Monoclinic InGa3Al3N7 from first principles

This crystal was built from InGa3Al3P7 (Cm; itself made from GaP by substitution) by replacing P by N.

How was it computed?
PBEsol: plane-wave DFT (VASP), gave the structure
HSE06@PBE: hybrid DFT (GPAW), at the PBEsol geometry
PET-OMAD-S: machine-learned potential, relaxed for itself

Computing times, on virtual CPUs of a shared server
Method | k-points | One run
PBEsol (VASP) | 8×8×3 | not given
rSCAN (VASP) | 8×8×3 | not given
HSE06@PBE (GPAW) | 5×5×2 | 10 min on 4 CPUs
PET-OMAD-S | n/a | under 1 s on 1 CPU
One run is the wall time to compute the 14-atom cell from scratch, at fixed geometry with those k-points, plus any analysis of its bands, orbitals and charges, which differs between methods.

Where are the atoms?
data_InGa3Al3N7
_symmetry_space_group_name_H-M 'Cm'
_symmetry_Int_Tables_number 8
_cell_length_a 10.586
_cell_length_b 3.188
_cell_length_c 9.575
_cell_angle_alpha 90
_cell_angle_beta 95.66
_cell_angle_gamma 90
loop_
_atom_site_label
_atom_site_fract_x
_atom_site_fract_y
_atom_site_fract_z
Al1 0.1486 0 0.564
Al2 0.5725 0 0.2884
Al3 0.2813 0 0.1424
N1 0.6261 0 0.6692
N2 0.3165 0 0.516
N3 0.0411 0 0.3915
N4 0.7436 0 0.2398
N5 0.4589 0 0.1224
N6 0.174 0 0.97
N7 0.8895 0 0.8429
Ga1 0.9977 0 0.0153
Ga2 0.711 0 0.8623
Ga3 0.858 0 0.4141
In1 0.4311 0 0.7117

What does the calculation predict?
Method | Band gap (eV) | Formation energy (eV/atom) | Volume per atom (Å³) | Bulk modulus (GPa)
PBEsol | 1.77 | −0.883 | 11.48 | n/a
HSE06@PBE | 3.01 | n/a | n/a | n/a
PET-OMAD-S | n/a | −0.867 | 11.50 | 178

In PBEsol the gap is direct; the valence edge is mainly N p. Local-orbital optB88-vdW in the program CP2K has no result, as it failed a test of convergence.

What is known of its stability?
At 0 K, PET-OMAD-S finds no imaginary vibration in a supercell of 56 atoms.